Relaxed structures: TaNbN

In TaNbN, a fraction x of the Nb atoms was replaced by V. Every composition used one cell of 9 atoms with 3 of these sites, and the atoms and the lattice relaxed.

TaNbN (Cm), relaxed in rev-vdW-DF2 (CP2K):
{"group": "Cm", "cell": {"a": 5.3, "b": 9.181, "c": 4.97, "beta": 90.01}, "sites": [["N", "2a", 0.4922, 0.5, 0.0016], ["N", "4b", 0.002, 0.3333, 0.4982], ["Nb", "2a", 0.3332, 0, 0.2447], ["Nb", "4b", 0.1678, 0.1664, 0.7544], ["Ta", "2a", 0.1666, 0.5, 0.7492], ["Ta", "4b", 0.3342, 0.3329, 0.2496]]}

Ta3Nb2VN3 (Cm), relaxed in PBEsol (VASP):
{"group": "Cm", "cell": {"a": 5.188, "b": 9.04, "c": 4.873, "beta": 91.4}, "sites": [["N", "2a", 0.0064, 0, 0.0101], ["N", "4b", 0.4957, 0.1638, 0.4917], ["Nb", "4b", 0.1717, 0.1649, 0.7551], ["Ta", "2a", 0.1658, 0.5, 0.7495], ["Ta", "4b", 0.331, 0.3332, 0.2476], ["V", "2a", 0.3309, 0, 0.2517]]}

Ta3Nb2VN3 (Cm), relaxed in rev-vdW-DF2 (CP2K):
{"group": "Cm", "cell": {"a": 5.223, "b": 9.096, "c": 4.907, "beta": 91.49}, "sites": [["N", "2a", 0.0015, 0, 0.0122], ["N", "4b", 0.4971, 0.1637, 0.4898], ["Nb", "4b", 0.1725, 0.1647, 0.7568], ["Ta", "2a", 0.1658, 0.5, 0.7479], ["Ta", "4b", 0.3314, 0.333, 0.2485], ["V", "2a", 0.3307, 0, 0.2497]]}

Ta3NbV2N3 (P1), relaxed in PBEsol (VASP):
9
Lattice="2.5603 -4.4539 -0.0228 2.5754 4.4627 0.0459 0.0223 0.037 4.8104" pbc="T T T"
N 5.076 0.05 0.023
Ta 3.411 -2.951 1.183
Ta 0.868 -1.489 1.179
V 3.44 0.036 1.213
N 2.582 -1.467 2.403
N 2.642 1.473 2.427
Nb 4.281 -1.442 3.635
Ta 1.745 0.025 3.629
V 4.284 1.501 3.642

Ta3NbV2N3 (P1), relaxed in rev-vdW-DF2 (CP2K):
9
Lattice="2.5771 -4.4792 -0.0237 2.5901 4.4868 0.0496 0.0249 0.0395 4.8409" pbc="T T T"
N 5.13 0.052 0.034
Ta 3.428 -2.966 1.195
V 3.462 0.037 1.212
Ta 3.462 2.987 1.24
N 2.59 -1.474 2.412
N 2.654 1.479 2.437
Ta 1.761 0.028 3.646
Nb 4.307 -1.447 3.667
V 4.309 1.509 3.676

TaVN (Cm), relaxed in PBEsol (VASP):
{"group": "Cm", "cell": {"a": 5.075, "b": 8.794, "c": 4.739, "beta": 90.5}, "sites": [["N", "2a", 0.0175, 0, 0.0111], ["N", "4b", 0.4911, 0.1662, 0.4919], ["Ta", "2a", 0.1606, 0.5, 0.2439], ["Ta", "4b", 0.3367, 0.3312, 0.7546], ["V", "2a", 0.331, 0, 0.7514], ["V", "4b", 0.1676, 0.1654, 0.2503]]}

TaVN (Cm), relaxed in rev-vdW-DF2 (CP2K):
{"group": "Cm", "cell": {"a": 5.104, "b": 8.834, "c": 4.766, "beta": 90.46}, "sites": [["N", "2a", 0.4867, 0.5, 0.99], ["N", "4b", 0.0075, 0.3338, 0.5069], ["Ta", "2a", 0.3403, 0, 0.7549], ["Ta", "4b", 0.1627, 0.1692, 0.2461], ["V", "2a", 0.1693, 0.5, 0.2464], ["V", "4b", 0.3318, 0.3348, 0.7513]]}
